Ga2AlAs3 (F222)

This crystal was built from Ga2AlSb3 (F222; itself made from GaSb by substitution) by replacing Sb by As.

Method
VASP relaxed the cell in PBEsol, with PBE PAW potentials (Al, Ga_d, As), a 450 eV cutoff, Gaussian smearing of 0.1 eV. A copy was also relaxed with the machine-learned potential PET-OMat-S.

Computing times, on virtual CPUs of a shared Intel Xeon server
Method | k-points | One run
PBEsol (VASP) | 13×13×13 | 2.4 min on 2 CPUs
r2SCAN (VASP) | 13×13×13 | 3.2 min on 4 CPUs
r2SCAN-L (VASP) | 13×13×13 | 2.4 min on 4 CPUs
HSE06 (VASP) | 10×10×10 | 68 min on 16 CPUs
PET-OMat-S | n/a | under 1 s on 1 CPU
One run is the wall time to compute the 6-atom cell from scratch, at fixed geometry with those k-points, plus any analysis of its bands, orbitals and charges, which differs between methods. HSE06 (VASP) takes its exact exchange from every second k-point along each axis.

A machine-learned potential finds that this structure, once disturbed, distorts and gains at least 7 meV per atom. The density of states is a broadened average over interpolated bands, and can be 20% or more from the value at the Fermi level itself.

Properties
Formation energy (eV/atom): PBEsol gives −0.056, PET-OMat-S gives −0.017
Volume per atom (Å³): PBEsol gives 18.31, PET-OMat-S gives 19.17
Density of states at E_F (states/eV per atom): PBEsol gives 0.35

It has no band gap in PBEsol, and the states at the Fermi level are mainly As p and Ga p. It has none in HSE06 either.

Stability
At 0 K, PET-OMat-S finds it unstable, with imaginary vibration at the zone centre (down to 37i cm⁻¹).

Structure
The crystal is orthorhombic (F222). Its primitive cell in extended XYZ format, in Å:
6
Lattice="2.8494 0 0 -1.4247 -3.578 0 -1.4247 0 -10.7752" pbc="T T T"
Al 0.712 -1.789 -5.388
Ga -0.712 -1.789 -8.987
Ga -0.712 -1.789 -1.789
As 0 0 0
As 0 0 -7.122
As 1.425 0 -3.653